Crystal record: La2YMn2O7 (Cmcm)

The starting structure is that of La3Ni2O7 (Cmcm), with Ni replaced by Mn, and the La on one of its sites replaced by Y.

VASP relaxed the atoms and the lattice in PBE+U, with PBE PAW potentials (O, Mn_pv, Y_sv, La), a 520 eV cutoff, Gaussian smearing of 0.05 eV, U = 3.9 eV on Mn d and 4×4×4 k-points along the computed cell's own vectors. r2SCAN was run once at that geometry, with no U, from the same starting spins. The spins are collinear and spin–orbit coupling is left out, so no moment has an orbital part. An atom's moment is the part within a sphere round it, so the atoms' moments needn't add up to the cell's. In a test, such moments on V to Ni lay typically 0.2 to 0.4 μB from measured ordered moments. In a test, a search of spin orders like the one below ended with antiparallel spins for three in four known antiferromagnets, and with parallel ones for seven in eight ferromagnets.

Computing times, on virtual CPUs of a shared Intel Xeon server
Method | k-points | Work | Runs | Total CPU time
PBE+U (VASP) | 4×4×4 | 1 cell of 24 atoms, relaxed | 7 | 9.6 h
r2SCAN (VASP) | 4×4×4 | 1 cell of 24 atoms, fixed geometry | 1 | 3.8 h
A total includes any relaxation, mostly from another method's geometry, and further runs for band edges, spin states, other properties or references, whose cells and meshes can differ.

A machine-learned potential finds that the relaxed structure, once disturbed, distorts and gains about 35 meV per atom or more. In a metal, r2SCAN tends to overstate moments. The PBE+U formation energy is against the pure elements, each relaxed by the same method but with no U on Mn. It includes the fitted corrections of Wang et al. (2021) that the Materials Project uses: −0.687 eV for each O and −1.668 eV for each Mn. In a test on known compounds, such values lay typically 0.05 eV per atom from measured enthalpies, and over 0.18 in one case of ten. It doesn't show whether the crystal is stable against other compounds.

Property | Method and value
Net spin moment of the 24-atom cell | PBE+U gives 0.00 μB, r2SCAN gives 0.00 μB
Formation energy | PBE+U gives −3.119 eV/atom
Volume | PBE+U gives 13.77 Å³ per atom

In PBE+U the state given has antiparallel spins that cancel, and no gap or one of under 0.1 eV. Its spins started with sizes of 5 μB on Mn. The crystal was first relaxed from a start with parallel spins, and two other patterns of signs were then tried at that geometry. The lower lay 9 meV per atom of Mn below the first state, so it was relaxed in its turn and is the one given. The first had parallel spins, with a net moment of 18.00 μB for this cell. So small a difference leaves the true order open. The relaxation kept the symmetry of the atoms and their starting spins. Any distortions of under 0.02 Å were then averaged out.

The crystal is orthorhombic (Cmcm). Its 24-atom cell in JSON:
{"lattice_angstrom": [[10.7846, -2.7765, 0.0], [10.7846, 2.7765, 0.0], [0.0, 0.0, 5.5204]], "species": ["O", "O", "O", "O", "O", "O", "O", "O", "O", "O", "O", "O", "O", "O", "Mn", "Mn", "Mn", "Mn", "Y", "Y", "La", "La", "La", "La"], "fractional": [[0.9292, 0.9292, 0.0], [0.0708, 0.0708, 0.5], [0.0708, 0.0708, 0.0], [0.9292, 0.9292, 0.5], [0.3777, 0.3777, 0.5], [0.6223, 0.6223, 0.0], [0.6223, 0.6223, 0.5], [0.3777, 0.3777, 0.0], [0.9628, 0.6197, 0.25], [0.0372, 0.3803, 0.75], [0.6069, 0.3931, 0.75], [0.3931, 0.6069, 0.25], [0.6197, 0.9628, 0.75], [0.3803, 0.0372, 0.25], [0.1762, 0.6432, 0.25], [0.8238, 0.3568, 0.75], [0.3568, 0.8238, 0.25], [0.6432, 0.1762, 0.75], [0.7853, 0.2147, 0.25], [0.2147, 0.7853, 0.75], [0.9403, 0.4307, 0.25], [0.0597, 0.5693, 0.75], [0.5693, 0.0597, 0.25], [0.4307, 0.9403, 0.75]]}

Spin moments in μB, in the same order of atoms:
PBE+U: −0.02 0.02 0.02 −0.02 −0.02 0.02 0.02 −0.02 0.02 −0.02 0.00 0.00 0.02 −0.02 4.25 −4.25 −4.25 4.25 0.00 0.00 −0.01 0.01 0.01 −0.01
r2SCAN: 0.02 −0.02 −0.02 0.02 0.03 −0.03 −0.03 0.03 0.03 −0.03 0.00 0.00 0.03 −0.03 4.10 −4.10 −4.10 4.10 0.00 0.00 0.00 0.00 0.00 0.00